Relaxed structures: KNp2Te6

Biaxial strain was applied to KNp2Te6 in the (001) plane. Positive strain is tensile. The atoms and the rest of the lattice relaxed, so that the only stress is the imposed one.

KNp2Te6 (Immm), +1% biaxial strain in the (001) plane, spin-polarized, relaxed in PBEsol (VASP):
{"group": "Immm", "cell": {"a": 4.246, "b": 6.064, "c": 22.796}, "sites": [["K", "2a", 0, 0, 0], ["Np", "4j", 0, 0.5, 0.1814], ["Te", "4i", 0, 0, 0.2221], ["Te", "8l", 0, 0.2451, 0.3935]]}

KNp2Te6 (Immm), +1% biaxial strain in the (001) plane, spin-polarized, relaxed in r2SCAN (our DFT code):
{"group": "Immm", "cell": {"a": 4.464, "b": 6.292, "c": 23.054}, "sites": [["K", "2a", 0, 0, 0], ["Np", "4j", 0, 0.5, 0.1826], ["Te", "4i", 0, 0, 0.2213], ["Te", "8l", 0, 0.2196, 0.398]]}

KNp2Te6 (Immm), +2% biaxial strain in the (001) plane, spin-polarized, relaxed in PBEsol (VASP):
{"group": "Immm", "cell": {"a": 4.288, "b": 6.124, "c": 22.535}, "sites": [["K", "2a", 0, 0, 0], ["Np", "4j", 0, 0.5, 0.1812], ["Te", "4i", 0, 0, 0.2217], ["Te", "8l", 0, 0.2425, 0.394]]}

KNp2Te6 (Immm), +3% biaxial strain in the (001) plane, spin-polarized, relaxed in PBEsol (VASP):
{"group": "Immm", "cell": {"a": 4.33, "b": 6.184, "c": 22.239}, "sites": [["K", "2a", 0, 0, 0], ["Np", "4j", 0, 0.5, 0.1811], ["Te", "4i", 0, 0, 0.2211], ["Te", "8l", 0, 0.2389, 0.3946]]}

KNp2Te6 (Immm), +3% biaxial strain in the (001) plane, spin-polarized, relaxed in r2SCAN (our DFT code):
{"group": "Immm", "cell": {"a": 4.552, "b": 6.417, "c": 22.635}, "sites": [["K", "2a", 0, 0, 0], ["Np", "4j", 0, 0.5, 0.1831], ["Te", "4i", 0, 0, 0.2204], ["Te", "8l", 0, 0.2149, 0.3978]]}

KNp2Te6 (Immm), +3% biaxial strain in the (001) plane, other dimensions held, spin-polarized, relaxed in PBEsol (VASP):
{"group": "Immm", "cell": {"a": 4.33, "b": 6.184, "c": 23.024}, "sites": [["K", "2a", 0, 0, 0], ["Np", "4j", 0, 0.5, 0.1824], ["Te", "4i", 0, 0, 0.2227], ["Te", "8l", 0, 0.2409, 0.3912]]}

KNp2Te6 (Immm), +3% biaxial strain in the (001) plane, other dimensions held, spin-polarized, relaxed in r2SCAN (our DFT code):
{"group": "Immm", "cell": {"a": 4.552, "b": 6.417, "c": 23.269}, "sites": [["K", "2a", 0, 0, 0], ["Np", "4j", 0, 0.5, 0.184], ["Te", "4i", 0, 0, 0.2217], ["Te", "8l", 0, 0.215, 0.3955]]}
